Crystal record: In2Ga2Se3Te (Cm)

The starting structure is that of InSe (R3m), with 1/4 of the Se replaced by Te and 1/2 of the In replaced by Ga in one ordered arrangement.

The geometry is from PBE+D3(BJ) (our DFT code, 420 eV cutoff) under symmetry constraints. Single-point runs followed with the hybrid HSE06@PBE (GPAW) and r2SCAN+rVV10+SOC (our DFT code). Values from the machine-learned potential PET-OMAD-S+D3(BJ) follow a separate relaxation.

Computing times, on virtual CPUs of a shared Intel Xeon (Granite Rapids) server
Method | k-points | One run
PBE+D3(BJ) (our DFT code) | 7×4×7 | 3.1 min on 1 CPU
r2SCAN+rVV10+SOC (our DFT code) | 7×4×7 | 6.9 min on 4 CPUs
HSE06@PBE (GPAW) | 4×2×4 | not given
PET-OMAD-S+D3(BJ) | n/a | under 1 s on 1 CPU
One run is the wall time to compute the 8-atom cell from scratch, at fixed geometry with those k-points, plus any analysis of its bands, orbitals and charges, which differs between methods.

The crystal is monoclinic (Cm). Its primitive cell in POSCAR format:
In2Ga2Se3Te
1.0
-3.9893 0 0
0 -6.9255 0.001
1.9947 1.1812 8.1645
Ga Se In Te
2 3 2 1
Direct
0.3382 0.4367 0.6764
0.4906 0.4829 0.9812
0.7697 0.5698 0.5393
0.5735 0.2115 0.1469
0.2538 0.1053 0.5076
0.8294 0.9502 0.6588
0.9975 0.0119 0.9951
0.0743 0.6741 0.1485

At 0 K, PBE+D3(BJ) finds no imaginary vibration at the zone centre.

Band gap (eV): PBE+D3(BJ) gives 0.33, HSE06@PBE gives 0.88, r2SCAN+rVV10+SOC gives 0.67
Formation energy (eV/atom): PBE+D3(BJ) gives −0.440, PET-OMAD-S+D3(BJ) gives −0.391
Volume per atom (Å³): PBE+D3(BJ) gives 28.20, PET-OMAD-S+D3(BJ) gives 26.32
Bulk modulus (GPa): PBE+D3(BJ) gives 28, PET-OMAD-S+D3(BJ) gives 36
Harmonic-mean electron mass (m_e): PBE+D3(BJ) gives 0.074
Harmonic-mean hole mass (m_e): PBE+D3(BJ) gives 0.13

In PBE+D3(BJ) the gap is direct.